Relaxed structures from a DFT study of interstitial F in GeO2 (P3121)

They can include metastable forms and reference structures, such as a clean host or a free molecule. Learned potentials proposed many of the starting structures, and made any amorphous part.

A periodic cell (FGe24O48, charge +3), relaxed in HSE06:
73
Lattice="-4.9875 -8.6387 0 -9.9751 0 0 0 0 -11.3487" pbc="T T T"
Ge -6.029 -1.99 -11.343
Ge -3.694 -6.386 -11.208
O -1.642 -0.347 -10.888
O -8.958 -4.646 -10.83
O -6.725 -0.478 -10.83
O -4.169 -4.805 -10.747
O -11.013 -6.519 -10.384
O -11.107 -2.905 -10.09
F -8.484 -7.317 -10.039
O -6.201 -3.038 -9.964
O -13.707 -7.457 -9.864
Ge -10.07 -4.169 -9.578
O -11.221 -5.635 -9.446
Ge -5.211 -4.341 -9.416
Ge -7.7 -0.17 -9.428
Ge -2.522 -0.173 -9.429
O -3.698 -1.333 -8.991
O -6.25 -5.654 -8.946
O -8.738 -1.471 -8.941
O -11.624 -8.481 -8.078
O -6.715 -8.232 -8.043
O -9.325 -3.994 -8.04
O -4.223 -3.926 -8.045
Ge -3.595 -2.385 -7.575
Ge -6.143 -6.664 -7.533
Ge -8.65 -2.463 -7.505
O -1.958 -2.571 -7.057
O -4.526 -6.918 -6.977
O -7.012 -2.726 -6.985
O -9.523 -7.226 -6.752
Ge -11.188 -7.633 -6.667
O -4.506 -1.654 -6.276
O -7.05 -5.996 -6.218
O -9.46 -1.711 -6.173
O -12.012 -6.233 -6.098
Ge -6.087 -2.036 -5.708
Ge -1.135 -1.92 -5.66
Ge -8.614 -6.302 -5.556
Ge -3.717 -6.227 -5.615
O -6.65 -0.295 -5.315
O -1.762 -0.377 -5.17
O -9.304 -4.766 -5.146
O -4.219 -4.648 -5.139
O -11.243 -2.972 -4.276
O -13.774 -7.327 -4.243
O -6.186 -2.909 -4.229
O -8.656 -7.257 -4.097
Ge -12.675 -8.57 -3.795
Ge -10.209 -4.254 -3.753
Ge -7.655 -8.637 -3.735
Ge -5.173 -4.249 -3.727
O -8.527 -1.367 -3.391
O -6.149 -5.617 -3.282
O -3.731 -1.272 -3.237
O -11.245 -5.525 -3.111
O -11.593 -8.208 -2.475
O -6.574 -8.268 -2.406
O -9.153 -3.89 -2.41
O -4.181 -3.895 -2.356
Ge -5.936 -6.725 -1.968
Ge -8.458 -2.364 -1.951
Ge -10.964 -6.709 -1.908
Ge -3.566 -2.344 -1.877
O -4.304 -6.951 -1.371
O -6.852 -2.654 -1.382
O -1.899 -2.578 -1.437
O -9.376 -6.964 -1.273
O -9.343 -1.609 -0.645
O -6.762 -6.073 -0.546
O -4.385 -1.708 -0.475
O -11.87 -6.144 -0.345
Ge -10.977 -1.863 -0.151
Ge -8.406 -6.125 -0.132

A periodic cell (FGe24O48, charge +2, net moment 1 μB), relaxed in HSE06:
73
Lattice="-4.9875 -8.6387 0 -9.9751 0 0 0 0 -11.3487" pbc="T T T"
Ge -13.59 -6.286 -11.338
Ge -6.038 -1.974 -11.337
O -1.625 -0.406 -10.906
O -4.239 -4.756 -10.817
O -9 -4.634 -10.753
O -6.679 -0.435 -10.846
O -11.144 -2.945 -10.06
F -8.427 -7.369 -10.017
O -13.621 -7.316 -9.925
O -10.77 -6.612 -9.894
O -6.214 -3.005 -9.943
Ge -10.09 -4.174 -9.476
Ge -7.657 -0.034 -9.468
Ge -5.222 -4.338 -9.45
Ge -2.481 -0.2 -9.441
O -11.082 -5.658 -9.058
O -8.718 -1.34 -8.99
O -3.676 -1.331 -8.975
O -6.264 -5.637 -8.942
O -6.634 -8.264 -8.073
O -4.22 -3.932 -8.073
O -11.675 -8.513 -8.006
O -9.261 -3.865 -8.007
Ge -6.097 -6.682 -7.568
Ge -3.578 -2.406 -7.579
Ge -8.599 -2.319 -7.553
O -1.938 -2.595 -7.062
O -4.471 -6.903 -7.028
O -6.988 -2.658 -6.994
O -9.507 -7.218 -6.77
Ge -11.174 -7.608 -6.658
O -4.466 -1.677 -6.261
O -6.99 -6.071 -6.217
O -9.446 -1.6 -6.217
O -12 -6.219 -6.069
Ge -6.06 -2.015 -5.701
Ge -11.072 -1.917 -5.683
Ge -8.57 -6.323 -5.571
Ge -3.714 -6.246 -5.618
O -6.615 -0.284 -5.296
O -9.181 -4.752 -5.177
O -1.773 -0.405 -5.167
O -4.259 -4.687 -5.131
O -13.813 -7.379 -4.285
O -11.167 -2.992 -4.32
O -6.192 -2.924 -4.244
O -8.672 -7.297 -4.133
Ge -12.69 -8.59 -3.796
Ge -10.154 -4.3 -3.806
Ge -5.217 -4.286 -3.721
Ge -2.698 -0.036 -3.74
O -8.531 -1.406 -3.411
O -11.159 -5.626 -3.306
O -6.224 -5.62 -3.256
O -3.743 -1.331 -3.253
O -11.649 -8.207 -2.477
O -6.651 -8.282 -2.396
O -9.15 -3.924 -2.423
O -4.2 -3.93 -2.368
Ge -8.461 -2.395 -1.964
Ge -11.107 -6.65 -1.911
Ge -6.063 -6.726 -1.913
Ge -3.578 -2.386 -1.876
O -6.852 -2.645 -1.381
O -1.909 -2.618 -1.445
O -9.509 -6.965 -1.264
O -4.456 -6.995 -1.336
O -12.011 -5.936 -0.624
O -9.353 -1.674 -0.648
O -6.936 -6.062 -0.545
O -4.386 -1.735 -0.478
Ge -8.58 -6.141 -0.096
Ge -10.982 -1.938 -0.143

A periodic cell (FGe24O48, charge +1), relaxed in HSE06:
73
Lattice="-4.9875 -8.6387 0 -9.9751 0 0 0 0 -11.3487" pbc="T T T"
Ge -1.182 -1.886 -11.313
O -4.332 -4.831 -10.878
O -9.297 -4.747 -10.832
O -6.787 -0.483 -10.796
O -1.681 -0.303 -10.76
F -8.99 -7.601 -10.43
O -6.48 -3.193 -10.086
O -13.759 -7.362 -9.97
O -11.321 -3.006 -9.983
Ge -5.306 -4.33 -9.562
Ge -10.303 -4.313 -9.465
O -7.39 -6.45 -9.401
Ge -7.764 -0.032 -9.431
Ge -7.523 -8.432 -9.34
O -11.27 -5.67 -8.976
O -6.184 -5.893 -8.854
O -8.818 -1.306 -8.919
O -3.717 -1.023 -8.902
O -4.38 -3.782 -8.218
O -11.742 -8.242 -8.075
O -9.303 -3.921 -8.101
O -6.517 -8.418 -7.884
Ge -11.099 -6.708 -7.583
Ge -8.702 -2.384 -7.557
Ge -3.703 -2.25 -7.649
Ge -6.016 -6.895 -7.265
O -9.434 -6.922 -7.11
O -7.06 -2.635 -7.057
O -2.105 -2.632 -7.085
O -4.344 -6.862 -6.958
O -4.574 -1.68 -6.26
O -11.855 -6.008 -6.174
O -9.573 -1.737 -6.201
O -6.983 -6.058 -6.126
Ge -8.666 -6.282 -5.676
Ge -6.192 -1.964 -5.703
Ge -1.247 -1.975 -5.714
Ge -13.464 -6.196 -5.574
O -9.258 -4.736 -5.166
O -4.179 -4.667 -5.152
O -6.828 -0.437 -5.176
O -1.851 -0.436 -5.166
O -8.842 -7.361 -4.329
O -11.347 -3.042 -4.346
O -6.283 -3.032 -4.333
O -13.706 -7.281 -4.243
Ge -10.303 -4.324 -3.828
Ge -5.225 -4.298 -3.802
Ge -7.771 -0.025 -3.776
Ge -2.838 -0.024 -3.787
O -6.214 -5.653 -3.347
O -11.348 -5.624 -3.33
O -8.859 -1.276 -3.273
O -3.872 -1.297 -3.226
O -11.735 -8.266 -2.421
O -6.812 -8.231 -2.437
O -9.352 -3.898 -2.43
O -4.269 -3.914 -2.399
Ge -11.178 -6.689 -1.965
Ge -6.126 -6.712 -1.977
Ge -8.729 -2.361 -1.921
Ge -3.699 -2.366 -1.859
O -9.502 -6.828 -1.525
O -4.523 -7.014 -1.388
O -7.075 -2.608 -1.445
O -2.051 -2.501 -1.338
O -12.004 -6.073 -0.557
O -7.009 -5.989 -0.641
O -4.579 -1.83 -0.455
O -9.516 -1.721 -0.504
Ge -8.653 -6.169 -0.179
Ge -13.631 -6.36 -0.033
Ge -6.252 -2.015 -0.041

A periodic cell (FGe24O48, net moment 1 μB), relaxed in HSE06:
73
Lattice="-4.9875 -8.6387 0 -9.9751 0 0 0 0 -11.3487" pbc="T T T"
Ge -3.655 -6.261 -11.342
O -4.269 -4.71 -10.885
O -7.568 -0.736 -10.923
O -1.7 -0.465 -10.865
F -5.623 -0.126 -10.931
O -9.213 -4.716 -10.843
O -8.598 -7.258 -9.964
O -11.287 -3.078 -9.989
O -6.187 -2.868 -9.972
O -13.843 -7.219 -9.887
Ge -7.652 -8.63 -9.49
Ge -10.217 -4.344 -9.47
Ge -5.21 -4.227 -9.496
Ge -12.997 -8.617 -9.337
O -11.211 -5.676 -8.972
O -6.245 -5.507 -8.927
O -3.704 -1.256 -8.928
O -9.015 -1.222 -8.704
O -11.723 -8.286 -8.21
O -6.65 -8.19 -8.14
O -9.234 -3.933 -8.091
O -4.167 -3.876 -8.145
Ge -11.083 -6.763 -7.627
Ge -6.101 -6.635 -7.607
Ge -3.582 -2.345 -7.58
Ge -8.663 -2.417 -7.477
O -9.459 -7.019 -7.076
O -4.474 -6.954 -7.068
O -6.984 -2.597 -7.075
O -1.952 -2.584 -7.027
O -11.931 -6.131 -6.245
O -6.99 -6.048 -6.228
O -4.475 -1.734 -6.213
O -9.435 -1.863 -6.025
Ge -13.57 -6.314 -5.711
Ge -8.624 -6.326 -5.706
Ge -6.112 -1.983 -5.694
Ge -11.113 -1.994 -5.605
O -4.232 -4.767 -5.254
O -9.272 -4.799 -5.19
O -6.748 -0.459 -5.156
O -1.718 -0.437 -5.117
O -8.755 -7.378 -4.324
O -13.685 -7.331 -4.301
O -11.274 -3.086 -4.262
O -6.235 -3.072 -4.34
Ge -5.195 -4.376 -3.857
Ge -10.182 -4.35 -3.771
Ge -7.697 -0.009 -3.764
Ge -2.742 -0.023 -3.768
O -6.202 -5.687 -3.327
O -3.74 -1.355 -3.275
O -11.218 -5.623 -3.21
O -8.762 -1.25 -3.186
O -4.138 -4.017 -2.526
O -9.093 -3.919 -2.481
O -11.655 -8.243 -2.415
O -6.765 -8.231 -2.386
Ge -3.545 -2.489 -1.962
Ge -11.079 -6.704 -1.856
Ge -6.097 -6.7 -1.916
Ge -8.531 -2.385 -1.881
O -1.889 -2.674 -1.452
O -4.474 -6.976 -1.354
O -9.419 -6.879 -1.381
O -6.859 -2.514 -1.418
O -6.93 -5.976 -0.568
O -11.967 -6.115 -0.474
O -4.341 -1.975 -0.53
O -9.438 -1.884 -0.474
Ge -8.555 -6.236 -0.015
Ge -11.112 -2.03 -0.023
Ge -6.013 -1.832 -0.029

A periodic cell (FGe24O48, charge -1), relaxed in HSE06:
73
Lattice="-4.9875 -8.6387 0 -9.9751 0 0 0 0 -11.3487" pbc="T T T"
Ge -11.108 -2.102 -11.326
Ge -6.102 -1.997 -11.333
Ge -8.548 -6.238 -11.248
O -1.785 -0.485 -10.909
O -4.209 -4.831 -10.83
O -6.732 -0.468 -10.823
O -8.857 -4.717 -10.502
O -13.825 -7.451 -9.971
O -8.76 -7.434 -10
O -6.193 -3.063 -9.965
O -11.026 -2.614 -9.621
Ge -5.205 -4.395 -9.466
Ge -10.248 -4.192 -9.537
Ge -2.708 -0.085 -9.511
Ge -7.712 -0.036 -9.451
O -11.284 -5.53 -9.04
O -6.233 -5.69 -8.944
O -8.636 -1.372 -8.893
O -3.752 -1.364 -8.946
O -6.754 -8.281 -8.096
O -11.704 -8.142 -8.132
O -4.229 -3.969 -8.087
O -9.356 -3.943 -7.993
Ge -11.118 -6.575 -7.665
Ge -6.14 -6.75 -7.567
Ge -3.634 -2.417 -7.573
Ge -8.662 -2.443 -7.529
O -9.495 -6.846 -7.103
O -4.505 -6.968 -7.015
O -7.025 -2.718 -6.99
O -2.045 -2.692 -6.952
O -11.977 -5.992 -6.254
O -6.995 -6.07 -6.205
O -9.504 -1.695 -6.186
O -4.523 -1.739 -6.235
Ge -3.619 -6.265 -5.692
Ge -8.655 -6.228 -5.718
Ge -6.147 -1.987 -5.687
Ge -1.158 -1.958 -5.657
O -4.27 -4.741 -5.167
O -6.789 -0.443 -5.227
O -1.806 -0.415 -5.183
O -9.252 -4.707 -5.138
O -8.817 -7.31 -4.358
O -13.665 -7.298 -4.288
O -11.242 -2.992 -4.26
O -6.241 -3.001 -4.274
Ge -12.66 -8.629 -3.798
Ge -7.8 -8.614 -3.83
Ge -5.219 -4.31 -3.77
Ge -10.219 -4.293 -3.742
O -3.876 -1.248 -3.315
O -11.264 -5.564 -3.18
O -6.253 -5.6 -3.247
O -8.71 -1.254 -3.223
O -11.544 -8.24 -2.52
O -6.806 -8.19 -2.476
O -9.162 -3.885 -2.433
O -4.198 -3.871 -2.432
Ge -11.056 -6.7 -1.871
Ge -6.143 -6.704 -1.902
Ge -8.6 -2.345 -1.862
Ge -3.627 -2.297 -1.939
O -1.965 -2.314 -1.53
O -4.493 -6.967 -1.424
O -6.953 -2.618 -1.368
O -9.409 -6.758 -1.337
O -6.908 -6.088 -0.474
O -9.459 -1.753 -0.491
O -4.47 -1.754 -0.514
O -11.981 -6.399 -0.448
F -11.047 -4.073 -0.081
Ge -13.641 -6.403 0

A periodic cell (FGe24O48, charge +2, net moment 1 μB), relaxed in DD-RSH-CAM:
73
Lattice="-4.9875 -8.6387 0 -9.9751 0 0 0 0 -11.3487" pbc="T T T"
Ge -13.578 -6.309 -11.327
Ge -6.047 -1.987 -11.335
O -1.619 -0.461 -10.878
O -4.224 -4.812 -10.781
O -6.673 -0.485 -10.792
O -8.983 -4.706 -10.73
F -8.406 -7.402 -10.093
O -11.08 -2.986 -10.1
O -6.175 -3.042 -9.986
O -13.573 -7.347 -9.949
O -10.746 -6.622 -9.879
Ge -5.198 -4.34 -9.453
Ge -10.063 -4.204 -9.494
Ge -2.478 -0.183 -9.455
Ge -7.641 -0.044 -9.448
O -11.031 -5.659 -9.07
O -8.693 -1.322 -8.959
O -3.643 -1.298 -8.956
O -6.222 -5.608 -8.911
O -6.654 -8.2 -8.121
O -4.227 -3.872 -8.106
O -11.689 -8.469 -8.004
O -9.27 -3.831 -8.044
Ge -6.119 -6.661 -7.566
Ge -3.601 -2.373 -7.588
Ge -8.63 -2.312 -7.555
O -4.53 -6.88 -6.983
O -7.047 -2.617 -6.965
O -1.997 -2.554 -7.031
O -9.56 -7.225 -6.704
Ge -11.203 -7.623 -6.634
O -7.054 -6.096 -6.254
O -4.529 -1.683 -6.307
O -9.501 -1.631 -6.247
O -12.047 -6.27 -6.057
Ge -6.085 -2.015 -5.706
Ge -1.12 -1.929 -5.681
Ge -8.592 -6.341 -5.562
Ge -3.734 -6.272 -5.601
O -6.628 -0.305 -5.298
O -9.2 -4.799 -5.152
O -4.262 -4.735 -5.099
O -1.779 -0.447 -5.133
O -13.791 -7.409 -4.298
O -11.135 -3.011 -4.349
O -6.148 -2.932 -4.276
O -8.619 -7.302 -4.141
Ge -12.666 -8.586 -3.809
Ge -10.143 -4.295 -3.807
Ge -5.198 -4.271 -3.724
Ge -2.67 -0.023 -3.728
O -8.468 -1.389 -3.394
O -11.127 -5.589 -3.261
O -6.17 -5.591 -3.224
O -3.696 -1.289 -3.209
O -11.636 -8.156 -2.527
O -9.144 -3.875 -2.463
O -6.624 -8.232 -2.425
O -4.205 -3.866 -2.398
Ge -8.467 -2.377 -1.972
Ge -6.043 -6.706 -1.918
Ge -11.105 -6.639 -1.913
Ge -3.584 -2.36 -1.87
O -6.891 -2.61 -1.354
O -1.947 -2.592 -1.411
O -4.471 -6.966 -1.307
O -9.533 -6.931 -1.254
O -9.391 -1.692 -0.692
O -6.95 -6.089 -0.58
O -12.023 -5.994 -0.628
O -4.426 -1.753 -0.501
Ge -8.564 -6.166 -0.112
Ge -10.982 -1.957 -0.141

A periodic cell (FGe24O48, charge +1), relaxed in DD-RSH-CAM:
73
Lattice="-4.9875 -8.6387 0 -9.9751 0 0 0 0 -11.3487" pbc="T T T"
Ge -1.181 -1.893 -11.305
O -4.352 -4.899 -10.837
O -9.297 -4.818 -10.796
O -6.789 -0.551 -10.752
O -1.642 -0.339 -10.714
F -8.884 -7.599 -10.451
O -6.461 -3.247 -10.124
O -13.719 -7.397 -10.003
O -11.265 -3.029 -10.014
Ge -5.303 -4.346 -9.553
Ge -10.279 -4.318 -9.466
O -7.287 -6.456 -9.431
Ge -7.745 -0.035 -9.425
Ge -7.472 -8.409 -9.338
O -11.232 -5.64 -8.938
O -8.778 -1.28 -8.874
O -3.661 -0.966 -8.875
O -6.164 -5.869 -8.81
O -4.396 -3.704 -8.266
O -11.742 -8.188 -8.103
O -9.295 -3.876 -8.135
O -6.504 -8.363 -7.892
Ge -3.716 -2.209 -7.67
Ge -11.102 -6.689 -7.579
Ge -8.715 -2.372 -7.551
Ge -6.017 -6.868 -7.255
O -9.464 -6.89 -7.087
O -2.156 -2.6 -7.073
O -7.108 -2.619 -7.014
O -4.373 -6.812 -6.925
O -4.622 -1.682 -6.314
O -11.881 -6.037 -6.19
O -9.629 -1.765 -6.233
O -7.019 -6.089 -6.138
Ge -8.675 -6.299 -5.671
Ge -6.196 -1.977 -5.707
Ge -1.274 -1.994 -5.724
Ge -13.461 -6.206 -5.566
O -9.267 -4.788 -5.135
O -4.157 -4.706 -5.107
O -6.831 -0.487 -5.148
O -1.874 -0.492 -5.145
O -8.809 -7.387 -4.356
O -11.322 -3.076 -4.393
O -6.218 -3.047 -4.364
O -13.662 -7.304 -4.272
Ge -10.301 -4.329 -3.836
Ge -5.193 -4.292 -3.795
Ge -7.756 -0.03 -3.78
Ge -2.828 -0.029 -3.79
O -11.323 -5.606 -3.307
O -6.164 -5.624 -3.32
O -8.821 -1.262 -3.253
O -3.84 -1.269 -3.183
O -11.747 -8.226 -2.45
O -6.808 -8.185 -2.485
O -9.375 -3.853 -2.465
O -4.265 -3.863 -2.417
Ge -11.207 -6.676 -1.971
Ge -6.136 -6.697 -1.987
Ge -8.745 -2.352 -1.93
Ge -3.714 -2.343 -1.845
O -9.566 -6.82 -1.494
O -4.57 -6.996 -1.362
O -7.124 -2.592 -1.419
O -2.1 -2.456 -1.289
O -7.059 -6.018 -0.691
O -12.059 -6.099 -0.591
O -4.635 -1.863 -0.476
O -9.553 -1.746 -0.54
Ge -8.669 -6.192 -0.199
Ge -13.651 -6.385 -0.034
Ge -6.276 -2.051 -0.035

A periodic cell (FGe24O48, net moment 1 μB), relaxed in DD-RSH-CAM:
73
Lattice="-4.9875 -8.6387 0 -9.9751 0 0 0 0 -11.3487" pbc="T T T"
Ge -3.678 -6.27 -11.336
F -5.597 -0.206 -10.988
O -4.274 -4.747 -10.851
O -1.719 -0.527 -10.858
O -9.2 -4.761 -10.804
O -7.58 -0.785 -10.804
O -8.568 -7.297 -10.01
O -11.236 -3.097 -10.029
O -6.139 -2.889 -10.004
O -13.838 -7.226 -9.904
Ge -10.193 -4.335 -9.47
Ge -5.193 -4.227 -9.492
Ge -2.649 -0.001 -9.508
Ge -13.015 -8.583 -9.29
O -11.164 -5.639 -8.936
O -6.209 -5.48 -8.898
O -3.656 -1.239 -8.897
O -9.006 -1.163 -8.627
O -11.731 -8.216 -8.229
O -6.642 -8.146 -8.201
O -4.171 -3.827 -8.168
O -9.233 -3.867 -8.123
Ge -11.089 -6.731 -7.62
Ge -6.113 -6.627 -7.621
Ge -3.59 -2.331 -7.577
Ge -8.68 -2.392 -7.461
O -4.512 -6.933 -7.066
O -9.5 -6.986 -7.039
O -7.028 -2.558 -7.041
O -1.999 -2.573 -6.979
O -11.979 -6.143 -6.276
O -7.029 -6.086 -6.266
O -4.519 -1.743 -6.253
O -9.477 -1.898 -6.031
Ge -13.588 -6.334 -5.73
Ge -8.627 -6.343 -5.698
Ge -6.118 -1.99 -5.693
Ge -11.125 -2.021 -5.591
O -4.246 -4.821 -5.249
O -9.268 -4.853 -5.142
O -6.732 -0.498 -5.114
O -1.714 -0.489 -5.082
O -13.663 -7.366 -4.358
O -8.706 -7.408 -4.352
O -6.186 -3.094 -4.378
O -11.232 -3.112 -4.273
Ge -5.177 -4.385 -3.874
Ge -10.154 -4.344 -3.753
Ge -7.688 -0.003 -3.772
Ge -2.719 -0.031 -3.766
O -6.166 -5.662 -3.303
O -11.178 -5.579 -3.155
O -3.686 -1.346 -3.249
O -8.713 -1.236 -3.174
O -4.112 -3.994 -2.592
O -9.073 -3.863 -2.503
O -11.685 -8.175 -2.446
O -6.762 -8.184 -2.417
Ge -3.525 -2.506 -1.984
Ge -6.114 -6.68 -1.92
Ge -8.535 -2.354 -1.878
Ge -11.102 -6.681 -1.845
O -1.902 -2.678 -1.447
O -6.894 -2.445 -1.379
O -9.478 -6.86 -1.341
O -4.526 -6.94 -1.322
O -6.987 -5.99 -0.612
O -4.348 -2.068 -0.573
O -12.018 -6.149 -0.485
O -9.476 -1.88 -0.518
Ge -8.572 -6.254 -0.017
Ge -11.113 -2.052 -0.043
Ge -5.974 -1.857 -0.033

A periodic cell (FGe24O48, charge -1), relaxed in DD-RSH-CAM:
73
Lattice="-4.9875 -8.6387 0 -9.9751 0 0 0 0 -11.3487" pbc="T T T"
Ge -13.657 -6.41 -11.346
Ge -11.108 -2.139 -11.32
Ge -6.115 -2.003 -11.337
Ge -8.56 -6.253 -11.245
O -1.773 -0.544 -10.885
O -4.215 -4.873 -10.8
O -6.737 -0.509 -10.784
O -8.883 -4.769 -10.485
O -13.796 -7.48 -10.006
O -8.707 -7.462 -10.033
O -6.161 -3.086 -10.009
O -10.98 -2.655 -9.642
Ge -5.191 -4.386 -9.47
Ge -10.22 -4.213 -9.528
Ge -2.679 -0.094 -9.52
Ge -7.711 -0.04 -9.449
O -11.254 -5.513 -9.017
O -6.192 -5.657 -8.916
O -3.702 -1.341 -8.918
O -8.609 -1.349 -8.847
O -11.718 -8.096 -8.172
O -6.744 -8.229 -8.144
O -4.224 -3.917 -8.127
O -9.329 -3.92 -8.018
Ge -11.14 -6.563 -7.667
Ge -6.152 -6.729 -7.575
Ge -3.637 -2.4 -7.577
Ge -8.67 -2.434 -7.526
O -9.551 -6.824 -7.08
O -4.556 -6.944 -6.982
O -7.07 -2.701 -6.948
O -2.079 -2.66 -6.932
O -7.048 -6.09 -6.252
O -12.035 -6.005 -6.301
O -4.567 -1.769 -6.274
O -9.543 -1.72 -6.217
Ge -8.673 -6.252 -5.727
Ge -3.636 -6.282 -5.692
Ge -6.152 -2.009 -5.681
Ge -1.165 -1.973 -5.66
O -6.774 -0.493 -5.182
O -9.262 -4.767 -5.113
O -4.268 -4.79 -5.129
O -1.806 -0.466 -5.147
O -8.779 -7.344 -4.401
O -13.616 -7.323 -4.324
O -11.197 -3.012 -4.293
O -6.197 -3.029 -4.3
Ge -12.627 -8.621 -3.791
Ge -7.782 -8.615 -3.83
Ge -5.196 -4.31 -3.762
Ge -10.2 -4.293 -3.748
O -3.827 -1.225 -3.272
O -6.21 -5.569 -3.203
O -8.658 -1.213 -3.178
O -11.224 -5.53 -3.148
O -11.533 -8.171 -2.547
O -6.805 -8.138 -2.508
O -9.151 -3.83 -2.481
O -4.19 -3.827 -2.46
Ge -11.069 -6.664 -1.861
Ge -6.155 -6.686 -1.896
Ge -8.607 -2.329 -1.866
Ge -3.634 -2.287 -1.923
O -2.007 -2.34 -1.47
O -4.54 -6.947 -1.385
O -9.459 -6.728 -1.292
O -6.994 -2.591 -1.338
O -12.033 -6.377 -0.491
O -6.957 -6.098 -0.502
O -9.497 -1.78 -0.522
O -4.518 -1.763 -0.546
F -11.005 -4.069 -0.08

A periodic cell (FGe24O48, charge +3), relaxed in HSE06:
73
Lattice="-4.9875 -8.6387 0 -9.9751 0 0 0 0 -11.3487" pbc="T T T"
Ge -6.028 -2 -11.345
Ge -3.698 -6.397 -11.184
O -1.63 -0.335 -10.878
O -8.963 -4.651 -10.839
O -6.735 -0.494 -10.833
O -4.16 -4.809 -10.745
O -11.02 -6.544 -10.464
O -11.084 -2.88 -10.076
F -8.484 -7.311 -10.025
O -6.206 -3.053 -9.971
O -13.708 -7.474 -9.849
Ge -10.106 -4.206 -9.592
O -11.266 -5.623 -9.496
Ge -5.212 -4.35 -9.416
Ge -7.695 -0.186 -9.421
Ge -2.517 -0.178 -9.421
O -6.238 -5.679 -8.961
O -3.694 -1.342 -8.998
O -8.741 -1.479 -8.939
O -11.609 -8.493 -8.083
O -9.356 -4.018 -8.053
O -6.73 -8.237 -8.022
O -4.239 -3.929 -8.039
Ge -3.615 -2.385 -7.573
Ge -6.153 -6.665 -7.528
Ge -8.68 -2.49 -7.515
O -4.539 -6.918 -6.963
O -7.044 -2.755 -6.982
O -1.986 -2.578 -7.039
Ge -11.186 -7.628 -6.678
O -9.519 -7.235 -6.739
O -4.545 -1.644 -6.296
O -7.066 -5.967 -6.232
O -9.479 -1.73 -6.18
O -12.013 -6.232 -6.109
Ge -6.119 -2.043 -5.719
Ge -1.152 -1.918 -5.656
Ge -8.621 -6.289 -5.555
Ge -3.715 -6.219 -5.615
O -6.669 -0.304 -5.322
O -9.345 -4.767 -5.153
O -1.773 -0.369 -5.174
O -4.207 -4.637 -5.138
O -11.255 -2.956 -4.258
O -13.765 -7.311 -4.236
O -6.191 -2.911 -4.234
O -8.637 -7.228 -4.084
Ge -12.672 -8.565 -3.802
Ge -7.642 -8.617 -3.727
Ge -10.217 -4.239 -3.746
Ge -5.162 -4.233 -3.728
O -8.525 -1.358 -3.392
O -6.129 -5.605 -3.276
O -3.726 -1.238 -3.215
O -11.25 -5.502 -3.074
O -11.571 -8.21 -2.493
O -6.539 -8.259 -2.414
O -9.142 -3.882 -2.42
O -4.168 -3.873 -2.361
Ge -5.91 -6.715 -1.966
Ge -8.452 -2.356 -1.954
Ge -10.916 -6.725 -1.93
Ge -3.555 -2.327 -1.869
O -4.272 -6.932 -1.37
O -6.845 -2.655 -1.39
O -1.892 -2.567 -1.423
O -9.339 -6.976 -1.278
O -9.335 -1.594 -0.652
O -6.739 -6.082 -0.536
O -4.383 -1.708 -0.465
O -11.834 -6.2 -0.311
Ge -8.385 -6.128 -0.121
Ge -10.963 -1.854 -0.14

A periodic cell (FGe24O48, charge -1), relaxed in HSE06:
73
Lattice="-4.9875 -8.6387 0 -9.9751 0 0 0 0 -11.3487" pbc="T T T"
F -10.479 -7.277 -11.264
O -9.252 -4.751 -10.856
O -4.307 -4.705 -10.874
O -7.02 -0.618 -10.899
O -1.768 -0.427 -10.834
O -13.616 -7.211 -10.017
O -11.258 -3.013 -9.98
O -6.282 -3.06 -9.926
O -8.508 -7.186 -9.822
Ge -12.738 -8.606 -9.481
Ge -10.198 -4.301 -9.486
Ge -7.654 -8.611 -9.414
Ge -5.225 -4.353 -9.447
O -6.181 -5.669 -8.871
O -11.25 -5.555 -8.912
O -3.746 -1.25 -8.919
O -8.845 -1.157 -8.831
O -11.653 -8.218 -8.17
O -4.213 -3.895 -8.104
O -9.195 -3.849 -8.129
O -6.624 -8.297 -8.037
Ge -11.077 -6.679 -7.606
Ge -3.616 -2.354 -7.582
Ge -8.625 -2.317 -7.554
Ge -6.052 -6.742 -7.516
O -9.438 -6.91 -7.087
O -1.973 -2.586 -7.076
O -6.971 -2.523 -7.06
O -4.416 -6.973 -6.986
O -11.919 -6.053 -6.209
O -6.939 -6.091 -6.166
O -4.465 -1.749 -6.184
O -9.462 -1.778 -6.126
Ge -8.599 -6.298 -5.69
Ge -11.119 -1.995 -5.663
Ge -6.109 -1.949 -5.658
Ge -13.535 -6.292 -5.628
O -9.186 -4.755 -5.163
O -4.247 -4.773 -5.139
O -1.739 -0.464 -5.112
O -6.677 -0.411 -5.093
O -8.792 -7.43 -4.393
O -11.312 -3.122 -4.361
O -6.276 -3.067 -4.334
O -13.654 -7.329 -4.243
Ge -10.257 -4.403 -3.822
Ge -5.267 -4.372 -3.781
Ge -2.77 -0.031 -3.775
Ge -12.606 -8.599 -3.687
O -11.214 -5.751 -3.354
O -3.815 -1.323 -3.259
O -6.288 -5.665 -3.248
O -8.68 -1.253 -3.22
O -9.337 -3.852 -2.46
O -6.788 -8.249 -2.4
O -4.302 -3.922 -2.405
O -11.621 -8.223 -2.31
Ge -8.644 -2.383 -1.902
Ge -3.695 -2.385 -1.881
Ge -10.988 -6.656 -1.812
Ge -6.207 -6.704 -1.834
O -9.231 -6.541 -1.726
O -4.557 -6.981 -1.35
O -7.024 -2.744 -1.376
O -2.049 -2.578 -1.382
O -12.128 -5.708 -0.848
O -9.508 -1.749 -0.53
O -4.571 -1.743 -0.517
O -7.011 -6.103 -0.434
Ge -3.624 -6.203 -0.103
Ge -8.737 -6.357 -0.023
Ge -6.203 -2.061 -0.001
Ge -1.17 -1.965 -0.015
